Computed properties of In3GaTe3Se (Pm)

This crystal was built from In3GaSe4 (R3m; itself made from InSe by substitution) by replacing 75% of the Se by Te in an ordered pattern.

r2SCAN+D3(BJ): meta-GGA DFT (VASP), gave the structure
HSE06+D3: hybrid DFT (VASP), relaxed for itself

Computing times, on virtual CPUs of a shared Intel Xeon server
Method | k-points | One run
r2SCAN+D3(BJ) (VASP) | 6×4×2 | 3.4 min on 12 CPUs
HSE06+D3 (VASP) | 3×2×1 | 4.6 min on 16 CPUs
One run is the wall time to compute the 16-atom cell from scratch, at fixed geometry with those k-points, plus any analysis of its bands, orbitals and charges, which differs between methods. Semilocal runs correct the energies, forces and stresses of HSE06+D3 (VASP) for a coarse k-mesh, and a single run's time leaves them out.

Spin-orbit coupling is left out of the properties listed below, though the crystal holds Te. HSE06+D3 (VASP): In tests on layered crystals, this functional mostly had a layer's own lattice within 1%, but put the layers 2 to 3% too far apart. The HSE06+D3 k-mesh is coarse, which can put its gap about 0.1 eV off.

The crystal is monoclinic (Pm). Its primitive cell in POSCAR format:
In3GaTe3Se
1.0
2.0926 -3.6246 0
-6.2613 -3.615 0.0099
2.1071 1.2165 -17.4822
Ga Te Se In
2 6 2 6
Direct
0.5 0.9864 0.4959
0 0.5107 0.4973
0 0.6923 0.077
0.5 0.0814 0.7538
0 0.5872 0.7549
0 0.1866 0.5634
0 0.0904 0.2664
0.5 0.5839 0.2631
0.5 0.1903 0.066
0.5 0.6867 0.5553
0 0.9489 0.8382
0.5 0.4434 0.836
0 0.0072 0.9972
0.5 0.4911 0.9948
0.5 0.9446 0.3467
0 0.4534 0.3478

Band gap (eV): r2SCAN+D3(BJ) gives 0.40, HSE06+D3 gives 0.78
Formation energy (eV/atom): r2SCAN+D3(BJ) gives −0.462
Volume per atom (Å³): r2SCAN+D3(BJ) gives 33.06, HSE06+D3 gives 33.60
Harmonic-mean electron mass (m_e): r2SCAN+D3(BJ) gives 0.147

In r2SCAN+D3(BJ) the gap is nearly direct in this ordered cell; the valence edge is mainly Te p and Se p. Rev-vdW-DF2 in the program VASP disagrees on the formation energy, giving −0.318 eV/atom. The machine-learned potential MACE-MPA-0+D3(BJ) disagrees on the formation energy, giving −0.329 eV/atom.

At 0 K, the machine-learned potential MACE-MPA-0+D3(BJ) finds no imaginary vibration in a supercell of 32 atoms. Its r2SCAN+D3(BJ) energy of mixing from In3GaSe4 and In3GaTe4 in the R3m structure is +19 meV/atom.